Relaxed structures: MnFeCo

A uniaxial stress strained MnFeCo along [100]. Positive strain is tensile. The atoms and the rest of the lattice relaxed, so that the only stress is the imposed one.

MnFeCo (I4mm), spin-polarized, relaxed in PBEsol (Quantum ESPRESSO) (doubtful):
{"group": "I4mm", "cell": {"a": 2.788, "c": 8.534}, "sites": [["Co", "2a", 0, 0, 0.6683], ["Fe", "2a", 0, 0, 0.3304], ["Mn", "2a", 0, 0, 0.0013]]}

MnFeCo (I4mm), -2% uniaxial strain along [100], spin-polarized, relaxed in PBEsol (Quantum ESPRESSO) (doubtful):
{"group": "Imm2", "cell": {"a": 2.732, "b": 2.809, "c": 8.593}, "sites": [["Co", "2a", 0, 0, 0.6681], ["Fe", "2a", 0, 0, 0.3307], ["Mn", "2a", 0, 0, 0.0012]]}

MnFeCo (I4mm), -1% uniaxial strain along [100], spin-polarized, relaxed in PBEsol (Quantum ESPRESSO) (doubtful):
{"group": "Imm2", "cell": {"a": 2.76, "b": 2.798, "c": 8.57}, "sites": [["Co", "2b", 0, 0.5, 0.6683], ["Fe", "2b", 0, 0.5, 0.3304], ["Mn", "2b", 0, 0.5, 0.0013]]}

MnFeCo (I4mm), +1% uniaxial strain along [100], spin-polarized, relaxed in PBEsol (Quantum ESPRESSO) (doubtful):
{"group": "Imm2", "cell": {"a": 2.777, "b": 2.816, "c": 8.501}, "sites": [["Co", "2a", 0, 0, 0.3317], ["Fe", "2a", 0, 0, 0.6696], ["Mn", "2a", 0, 0, 0.9987]]}

MnFeCo (I4mm), +2% uniaxial strain along [100], spin-polarized, relaxed in PBEsol (Quantum ESPRESSO) (doubtful):
{"group": "Imm2", "cell": {"a": 2.766, "b": 2.844, "c": 8.462}, "sites": [["Co", "2b", 0, 0.5, 0.3317], ["Fe", "2b", 0, 0.5, 0.6694], ["Mn", "2b", 0, 0.5, 0.9988]]}

MnFeCo (I4mm), +2% uniaxial strain along [100], other dimensions held, spin-polarized, relaxed in PBEsol (Quantum ESPRESSO) (doubtful):
{"group": "Imm2", "cell": {"a": 2.788, "b": 2.844, "c": 8.536}, "sites": [["Co", "2b", 0, 0.5, 0.3314], ["Fe", "2b", 0, 0.5, 0.6702], ["Mn", "2b", 0, 0.5, 0.9984]]}
